Relaxed structures: Ti6VC2N5

Biaxial strain was applied to Ti6VC2N5 in the (0001) plane. Positive strain is tensile. The atoms and the rest of the lattice relaxed, so that the only stress is the imposed one.

Ti6VC2N5 (R3m), relaxed in LAK (VASP):
{"group": "R3m", "cell": {"a": 3.031, "c": 51.776}, "sites": [["C", "3a", 0, 0, 0.215], ["C", "3a", 0, 0, 0.4987], ["N", "3a", 0, 0, 0.0704], ["N", "3a", 0, 0, 0.3579], ["N", "3a", 0, 0, 0.6442], ["N", "3a", 0, 0, 0.7836], ["N", "3a", 0, 0, 0.9301], ["Ti", "3a", 0, 0, 0.0011], ["Ti", "3a", 0, 0, 0.1424], ["Ti", "3a", 0, 0, 0.2872], ["Ti", "3a", 0, 0, 0.4262], ["Ti", "3a", 0, 0, 0.5715], ["Ti", "3a", 0, 0, 0.8568], ["V", "3a", 0, 0, 0.7149]]}

Ti6VC2N5 (R3m), +0.5% biaxial strain in the (0001) plane, relaxed in PBEsol (VASP):
{"group": "R3m", "cell": {"a": 2.997, "c": 50.805}, "sites": [["C", "3a", 0, 0, 0.5013], ["C", "3a", 0, 0, 0.7849], ["N", "3a", 0, 0, 0.0699], ["N", "3a", 0, 0, 0.2164], ["N", "3a", 0, 0, 0.3557], ["N", "3a", 0, 0, 0.6419], ["N", "3a", 0, 0, 0.93], ["Ti", "3a", 0, 0, 0.1431], ["Ti", "3a", 0, 0, 0.4282], ["Ti", "3a", 0, 0, 0.5738], ["Ti", "3a", 0, 0, 0.7127], ["Ti", "3a", 0, 0, 0.8579], ["Ti", "3a", 0, 0, 0.999], ["V", "3a", 0, 0, 0.2852]]}

Ti6VC2N5 (R3m), +1% biaxial strain in the (0001) plane, relaxed in PBEsol (VASP):
{"group": "R3m", "cell": {"a": 3.012, "c": 50.645}, "sites": [["C", "3a", 0, 0, 0.2151], ["C", "3a", 0, 0, 0.4987], ["N", "3a", 0, 0, 0.07], ["N", "3a", 0, 0, 0.3581], ["N", "3a", 0, 0, 0.6443], ["N", "3a", 0, 0, 0.7835], ["N", "3a", 0, 0, 0.9301], ["Ti", "3a", 0, 0, 0.0011], ["Ti", "3a", 0, 0, 0.1421], ["Ti", "3a", 0, 0, 0.2873], ["Ti", "3a", 0, 0, 0.4262], ["Ti", "3a", 0, 0, 0.5718], ["Ti", "3a", 0, 0, 0.8569], ["V", "3a", 0, 0, 0.7148]]}

Ti6VC2N5 (R3m), +1.5% biaxial strain in the (0001) plane, relaxed in PBEsol (VASP):
{"group": "R3m", "cell": {"a": 3.027, "c": 50.488}, "sites": [["C", "3a", 0, 0, 0.5013], ["C", "3a", 0, 0, 0.7849], ["N", "3a", 0, 0, 0.0698], ["N", "3a", 0, 0, 0.2165], ["N", "3a", 0, 0, 0.3556], ["N", "3a", 0, 0, 0.6419], ["N", "3a", 0, 0, 0.9301], ["Ti", "3a", 0, 0, 0.1431], ["Ti", "3a", 0, 0, 0.4282], ["Ti", "3a", 0, 0, 0.5739], ["Ti", "3a", 0, 0, 0.7127], ["Ti", "3a", 0, 0, 0.8579], ["Ti", "3a", 0, 0, 0.9989], ["V", "3a", 0, 0, 0.2852]]}

Ti6VC2N5 (R3m), +1.5% biaxial strain in the (0001) plane, relaxed in LAK (VASP):
{"group": "R3m", "cell": {"a": 3.076, "c": 51.33}, "sites": [["C", "3a", 0, 0, 0.5014], ["C", "3a", 0, 0, 0.7849], ["N", "3a", 0, 0, 0.0698], ["N", "3a", 0, 0, 0.2165], ["N", "3a", 0, 0, 0.3557], ["N", "3a", 0, 0, 0.6421], ["N", "3a", 0, 0, 0.9297], ["Ti", "3a", 0, 0, 0.1431], ["Ti", "3a", 0, 0, 0.4285], ["Ti", "3a", 0, 0, 0.574], ["Ti", "3a", 0, 0, 0.7128], ["Ti", "3a", 0, 0, 0.8576], ["Ti", "3a", 0, 0, 0.9988], ["V", "3a", 0, 0, 0.2852]]}

Ti6VC2N5 (R3m), +1.5% biaxial strain in the (0001) plane, other dimensions held, relaxed in PBEsol (VASP):
{"group": "R3m", "cell": {"a": 3.027, "c": 50.966}, "sites": [["C", "3a", 0, 0, 0.5013], ["C", "3a", 0, 0, 0.7849], ["N", "3a", 0, 0, 0.0698], ["N", "3a", 0, 0, 0.2165], ["N", "3a", 0, 0, 0.3557], ["N", "3a", 0, 0, 0.6419], ["N", "3a", 0, 0, 0.93], ["Ti", "3a", 0, 0, 0.1431], ["Ti", "3a", 0, 0, 0.4282], ["Ti", "3a", 0, 0, 0.5739], ["Ti", "3a", 0, 0, 0.7127], ["Ti", "3a", 0, 0, 0.8579], ["Ti", "3a", 0, 0, 0.9989], ["V", "3a", 0, 0, 0.2852]]}
